Relaxed structures: InGaAl3Sb5

In InGaAl3Sb5, a fraction x of the Al atoms was replaced by B. Every composition used one cell of 10 atoms with 3 of these sites, and the atoms and the lattice relaxed.

InGaAl2BSb5 (Cm), relaxed in PBEsol (VASP):
{"group": "Cm", "cell": {"a": 22.297, "b": 4.239, "c": 6.042, "beta": 105.55}, "sites": [["Al", "2a", 0.1898, 0, 0.1933], ["Al", "2a", 0.2926, 0.5, 0.7863], ["B", "2a", 0.1011, 0.5, 0.6148], ["Ga", "2a", 0.0103, 0, 0.0167], ["In", "2a", 0.4068, 0, 0.4046], ["Sb", "2a", 0.017, 0.5, 0.7632], ["Sb", "2a", 0.0993, 0, 0.4107], ["Sb", "2a", 0.1875, 0.5, 0.9244], ["Sb", "2a", 0.2947, 0, 0.5291], ["Sb", "2a", 0.4009, 0.5, 0.1068]]}

InGaAlB2Sb5 (Cm), relaxed in PBEsol (VASP):
{"group": "Cm", "cell": {"a": 21.391, "b": 4.079, "c": 5.96, "beta": 106.13}, "sites": [["Al", "2a", 0.3032, 0.5, 0.804], ["B", "2a", 0.2077, 0, 0.2098], ["B", "2a", 0.3928, 0, 0.3898], ["Ga", "2a", 0.4977, 0.5, 0.9933], ["In", "2a", 0.0985, 0.5, 0.5932], ["Sb", "2a", 0.1131, 0, 0.9147], ["Sb", "2a", 0.2055, 0.5, 0.4136], ["Sb", "2a", 0.2998, 0, 0.0822], ["Sb", "2a", 0.4008, 0.5, 0.6048], ["Sb", "2a", 0.4809, 0, 0.2445]]}

InGaB3Sb5 (Cm), relaxed in r2SCAN (VASP):
{"group": "Cm", "cell": {"a": 21.242, "b": 3.963, "c": 5.634, "beta": 105.27}, "sites": [["B", "2a", 0.215, 0, 0.2119], ["B", "2a", 0.3026, 0.5, 0.7954], ["B", "2a", 0.3854, 0, 0.38], ["Ga", "2a", 0.4937, 0.5, 0.9887], ["In", "2a", 0.103, 0.5, 0.5943], ["Sb", "2a", 0.1136, 0, 0.9358], ["Sb", "2a", 0.2176, 0.5, 0.442], ["Sb", "2a", 0.3001, 0, 0.0263], ["Sb", "2a", 0.3884, 0.5, 0.6121], ["Sb", "2a", 0.4805, 0, 0.2635]]}

InGaB3Sb5 (Cm), relaxed in PBEsol (VASP):
{"group": "Cm", "cell": {"a": 21.307, "b": 3.894, "c": 5.582, "beta": 105.04}, "sites": [["B", "2a", 0.2159, 0, 0.2123], ["B", "2a", 0.3027, 0.5, 0.797], ["B", "2a", 0.3847, 0, 0.3793], ["Ga", "2a", 0.4935, 0.5, 0.9821], ["In", "2a", 0.1029, 0.5, 0.5869], ["Sb", "2a", 0.1143, 0, 0.9432], ["Sb", "2a", 0.2186, 0.5, 0.4444], ["Sb", "2a", 0.3003, 0, 0.0264], ["Sb", "2a", 0.3874, 0.5, 0.6116], ["Sb", "2a", 0.4798, 0, 0.2667]]}
